Relaxed structures: ScV2O6

In ScV2O6, every Sc atom was replaced by Y, La or Lu. Each began in the structure of ScV2O6, and the atoms and the lattice relaxed within its symmetry.

ScV2O6 (C2/m), spin-polarized, unstable to distortion according to a learned potential, relaxed in PBEsol (GPAW):
{"group": "C2/m", "cell": {"a": 10.184, "b": 3.428, "c": 7.021, "beta": 97.84}, "sites": [["O", "4i", 0.1036, 0, 0.6269], ["O", "4i", 0.1239, 0.5, 0.2859], ["O", "4i", 0.2026, 0.5, 0.8961], ["Sc", "2d", 0, 0.5, 0.5], ["V", "4i", 0.2401, 0, 0.8162]]}

YV2O6 (C2/m), spin-polarized, unstable to distortion according to a learned potential, relaxed in PBEsol (GPAW):
{"group": "C2/m", "cell": {"a": 10.321, "b": 3.64, "c": 6.933, "beta": 102.98}, "sites": [["O", "4i", 0.1004, 0.5, 0.2435], ["O", "4i", 0.1229, 0, 0.6175], ["O", "4i", 0.227, 0.5, 0.8858], ["V", "4i", 0.2421, 0.5, 0.1728], ["Y", "2d", 0, 0.5, 0.5]]}

LaV2O6 (C2/m), spin-polarized, unstable to distortion according to a learned potential, relaxed in PBEsol (GPAW):
{"group": "C2/m", "cell": {"a": 10.674, "b": 3.81, "c": 6.896, "beta": 105.5}, "sites": [["La", "2d", 0, 0.5, 0.5], ["O", "4i", 0.0985, 0.5, 0.2198], ["O", "4i", 0.1305, 0, 0.6181], ["O", "4i", 0.234, 0.5, 0.8817], ["V", "4i", 0.2378, 0.5, 0.1626]]}

LuV2O6 (C2/m), spin-polarized, unstable to distortion according to a learned potential, relaxed in PBEsol (GPAW):
{"group": "C2/m", "cell": {"a": 10.309, "b": 3.579, "c": 6.984, "beta": 101.3}, "sites": [["Lu", "2d", 0, 0.5, 0.5], ["O", "4i", 0.1073, 0.5, 0.2567], ["O", "4i", 0.1175, 0, 0.6216], ["O", "4i", 0.2208, 0.5, 0.8885], ["V", "4i", 0.247, 0.5, 0.1762]]}

LaV2O6 (C2/m), held on the lattice of ScV2O6, spin-polarized, relaxed in r2SCAN (VASP):
{"group": "C2/m", "cell": {"a": 10.046, "b": 3.45, "c": 7.041, "beta": 99.24}, "sites": [["La", "2d", 0, 0.5, 0.5], ["O", "4i", 0.0786, 0.5, 0.2033], ["O", "4i", 0.1558, 0, 0.6026], ["O", "4i", 0.2128, 0.5, 0.8842], ["V", "4i", 0.2362, 0.5, 0.1697]]}

LaV2O6 (C2/m), held on the lattice of ScV2O6, spin-polarized, relaxed in PBEsol (GPAW):
{"group": "C2/m", "cell": {"a": 10.184, "b": 3.427, "c": 7.021, "beta": 97.8}, "sites": [["La", "2d", 0, 0.5, 0.5], ["O", "4i", 0.086, 0.5, 0.2097], ["O", "4i", 0.152, 0, 0.603], ["O", "4i", 0.2087, 0.5, 0.8863], ["V", "4i", 0.241, 0.5, 0.1733]]}
